Relaxed structures: ScAu2

In ScAu2, every Sc atom was replaced by Ti, Y or Lu. Each began in the structure of ScAu2, and the atoms and the lattice relaxed within its symmetry.

ScAu2 (I4/mmm), relaxed in LDA (GPAW):
{"group": "I4/mmm", "cell": {"a": 3.482, "c": 8.637}, "sites": [["Au", "4e", 0, 0, 0.3366], ["Sc", "2a", 0, 0, 0]]}

ScAu2 (I4/mmm), relaxed in r2SCAN (VASP):
{"group": "I4/mmm", "cell": {"a": 3.545, "c": 8.77}, "sites": [["Au", "4e", 0, 0, 0.3369], ["Sc", "2a", 0, 0, 0]]}

YAu2 (I4/mmm), relaxed in PBEsol (VASP):
{"group": "I4/mmm", "cell": {"a": 3.678, "c": 8.937}, "sites": [["Au", "4e", 0, 0, 0.3339], ["Y", "2a", 0, 0, 0]]}

LuAu2 (I4/mmm), relaxed in PBEsol (VASP):
{"group": "I4/mmm", "cell": {"a": 3.62, "c": 8.833}, "sites": [["Au", "4e", 0, 0, 0.3347], ["Lu", "2a", 0, 0, 0]]}

LuAu2 (I4/mmm), relaxed in LDA (GPAW):
{"group": "I4/mmm", "cell": {"a": 3.587, "c": 8.78}, "sites": [["Au", "4e", 0, 0, 0.3349], ["Lu", "2a", 0, 0, 0]]}

LuAu2 (I4/mmm), relaxed in r2SCAN (VASP):
{"group": "I4/mmm", "cell": {"a": 3.661, "c": 8.902}, "sites": [["Au", "4e", 0, 0, 0.3356], ["Lu", "2a", 0, 0, 0]]}

YAu2 (I4/mmm), held on the lattice of ScAu2, relaxed in PBEsol (VASP):
{"group": "I4/mmm", "cell": {"a": 3.508, "c": 8.691}, "sites": [["Au", "4e", 0, 0, 0.3323], ["Y", "2a", 0, 0, 0]]}

YAu2 (I4/mmm), held on the lattice of ScAu2, relaxed in r2SCAN (VASP):
{"group": "I4/mmm", "cell": {"a": 3.545, "c": 8.77}, "sites": [["Au", "4e", 0, 0, 0.3327], ["Y", "2a", 0, 0, 0]]}
